Computed properties of Y2ScBN4 (I-4m2)

Y2ScBN4 was built from Y2ScAlN4 (I-4m2; itself made from ScN by substitution) by replacing Al by B.

We optimised the atoms and lattice with plane-wave r2SCAN in VASP, keeping the symmetry. We then ran the hybrid HSE06 (VASP) on the result. For comparison we relaxed it with PBEsol (VASP) and the machine-learned potential PET-MAD-S 1.6.

Computing times, on virtual CPUs of a shared AMD EPYC server
Method | k-points | One run
r2SCAN (VASP) | 11×11×11 | 3.4 min on 8 CPUs
PBEsol (VASP) | 11×11×11 | 3.5 min on 2 CPUs
TPSS (VASP) | 11×11×11 | 8.7 min on 4 CPUs
HSE06 (VASP) | 6×6×6 | 1.8 h on 16 CPUs
PET-MAD-S 1.6 | n/a | under 1 s on 1 CPU
One run is the wall time to compute the 8-atom cell from scratch, at fixed geometry with those k-points, plus any analysis of its bands, orbitals and charges, which differs between methods.

A machine-learned potential finds that this structure, once disturbed, distorts and gains at least 527 meV per atom. Optical values are for the mean permittivity over polarisations, from direct transitions, broadened by 0.1 eV or more, and lack excitons, local fields and phonons. They have a k-mesh of their own (16×16×16), which can leave them a few per cent off. The onset of absorption is not the band gap. In tests on known crystals, it was typically 23% too low in PBEsol and 8% too low in r2SCAN.

The crystal is tetragonal (I-4m2). Its primitive cell in POSCAR format:
Y2ScBN4
1.0
-2.448 2.448 4.1584
2.448 -2.448 4.1584
2.448 2.448 -4.1584
N B Sc Y
4 1 1 2
Direct
0.2596 0.2596 0
0.9336 0.4336 0.5
0.7404 0.7404 0
0.5664 0.0664 0.5
0.75 0.25 0.5
0.5 0.5 0
0 0 0
0.25 0.75 0.5

Property | r2SCAN | HSE06 | PBEsol | PET-MAD-S 1.6
Band gap (eV) | 0.05 | 0.56 | 0.00 | n/a
Formation energy (eV/atom) | −1.044 | n/a | −0.974 | −1.054
Volume per atom (Å³) | 12.46 | n/a | 12.10 | 12.42
Onset of strong absorption (10 per μm), in eV | 1.21 | n/a | n/a | n/a
Reflectance at 589 nm (%) | 30.6 | n/a | 31.3 | n/a
Refractive index at 589 nm | 3.09 | n/a | 3.07 | n/a

The r2SCAN gap is so narrow that the bands may be crossed or inverted.

At 0 K, PET-MAD-S 1.6 finds it unstable, with imaginary vibration at the zone centre (down to 427i cm⁻¹).